Relaxed structures: NaH

In NaH, a fraction x of the Na atoms was replaced by Rb. Every composition used one cell of 12 atoms with 6 of these sites, and the atoms and the lattice relaxed.

NaH (P63/mmc), relaxed in LDA (GPAW):
{"group": "P6_3/mmc", "cell": {"a": 3.238, "c": 5.723}, "sites": [["H", "2a", 0, 0, 0], ["Na", "2d", "1/3", "2/3", 0.75]]}

NaH (P63/mmc), relaxed in r2SCAN+D4 (our DFT code):
{"group": "P6_3/mmc", "cell": {"a": 3.308, "c": 5.84}, "sites": [["H", "2a", 0, 0, 0], ["Na", "2d", "1/3", "2/3", 0.75]]}

NaH (P63/mmc), relaxed in optB88-vdW (CP2K):
{"group": "P6_3/mmc", "cell": {"a": 3.272, "c": 5.827}, "sites": [["H", "2a", 0, 0, 0], ["Na", "2c", "1/3", "2/3", 0.25]]}

RbNa5H6 (P-62m), unstable to distortion according to a learned potential, relaxed in PBEsol (our DFT code):
{"group": "P-62m", "cell": {"a": 6.034, "c": 6.082}, "sites": [["H", "6i", 0, 0.6342, 0.2558], ["Na", "2c", "1/3", "2/3", 0], ["Na", "3g", 0, 0.3481, 0.5], ["Rb", "1a", 0, 0, 0]]}

RbNa5H6 (P-62m), unstable to distortion according to a learned potential, relaxed in LDA (GPAW):
{"group": "P-62m", "cell": {"a": 5.886, "c": 5.947}, "sites": [["H", "6i", 0, 0.6336, 0.2563], ["Na", "2c", "1/3", "2/3", 0], ["Na", "3g", 0, 0.3457, 0.5], ["Rb", "1a", 0, 0, 0]]}

RbNaH2 (Amm2), unstable to distortion according to a learned potential, relaxed in r2SCAN (our DFT code):
{"group": "Amm2", "cell": {"a": 6.513, "b": 11.474, "c": 6.628}, "sites": [["H", "4c", 0.2605, 0, 0.7181], ["H", "8f", 0.2524, 0.1568, 0.1271], ["Na", "2a", 0, 0, 0.9815], ["Na", "4e", 0.5, 0.1411, 0.8719], ["Rb", "2b", 0.5, 0, 0.3488], ["Rb", "4d", 0, 0.166, 0.4907]]}

RbNaH2 (Amm2), unstable to distortion according to a learned potential, relaxed in PBEsol (our DFT code):
{"group": "Amm2", "cell": {"a": 6.452, "b": 11.346, "c": 6.555}, "sites": [["H", "4c", 0.2404, 0, 0.3825], ["H", "8f", 0.2474, 0.1581, 0.7968], ["Na", "2b", 0.5, 0, 0.6493], ["Na", "4d", 0, 0.1443, 0.5343], ["Rb", "2a", 0, 0, 0.0132], ["Rb", "4e", 0.5, 0.166, 0.1584]]}

RbNaH2 (Amm2), unstable to distortion according to a learned potential, relaxed in LDA (GPAW):
{"group": "Amm2", "cell": {"a": 6.294, "b": 10.93, "c": 6.403}, "sites": [["H", "4c", 0.2404, 0, 0.3856], ["H", "8f", 0.2449, 0.161, 0.7986], ["Na", "2b", 0.5, 0, 0.6497], ["Na", "4d", 0, 0.1482, 0.5285], ["Rb", "2a", 0, 0, 0.0141], ["Rb", "4e", 0.5, 0.1637, 0.1568]]}

RbNaH2 (Amm2), unstable to distortion according to a learned potential, relaxed in r2SCAN+D4 (our DFT code):
{"group": "Amm2", "cell": {"a": 6.486, "b": 11.35, "c": 6.597}, "sites": [["H", "4c", 0.2602, 0, 0.7189], ["H", "8f", 0.2535, 0.1583, 0.1284], ["Na", "2a", 0, 0, 0.9818], ["Na", "4e", 0.5, 0.1433, 0.869], ["Rb", "2b", 0.5, 0, 0.3485], ["Rb", "4d", 0, 0.1654, 0.4902]]}

Rb5NaH6 (P-62m), relaxed in PBEsol (our DFT code):
{"group": "P-62m", "cell": {"a": 6.867, "c": 6.889}, "sites": [["H", "6i", 0, 0.3084, 0.2608], ["Na", "1b", 0, 0, 0.5], ["Rb", "2d", "1/3", "2/3", 0.5], ["Rb", "3f", 0, 0.6691, 0]]}

Rb5NaH6 (P-62m), relaxed in LDA (GPAW):
{"group": "P-62m", "cell": {"a": 6.667, "c": 6.711}, "sites": [["H", "6i", 0, 0.3067, 0.2617], ["Na", "1b", 0, 0, 0.5], ["Rb", "2d", "1/3", "2/3", 0.5], ["Rb", "3f", 0, 0.6661, 0]]}

Rb5NaH6 (P-62m), relaxed in optB88-vdW (CP2K):
{"group": "P-62m", "cell": {"a": 6.745, "c": 6.809}, "sites": [["H", "6i", 0, 0.3067, 0.2601], ["Na", "1b", 0, 0, 0.5], ["Rb", "2d", "1/3", "2/3", 0.5], ["Rb", "3f", 0, 0.6697, 0]]}

RbH (P63/mmc), relaxed in LDA (GPAW):
{"group": "P6_3/mmc", "cell": {"a": 3.957, "c": 6.912}, "sites": [["H", "2a", 0, 0, 0], ["Rb", "2c", "1/3", "2/3", 0.25]]}

RbH (P63/mmc), relaxed in optB88-vdW (CP2K):
{"group": "P6_3/mmc", "cell": {"a": 4.005, "c": 6.996}, "sites": [["H", "2a", 0, 0, 0], ["Rb", "2c", "1/3", "2/3", 0.25]]}
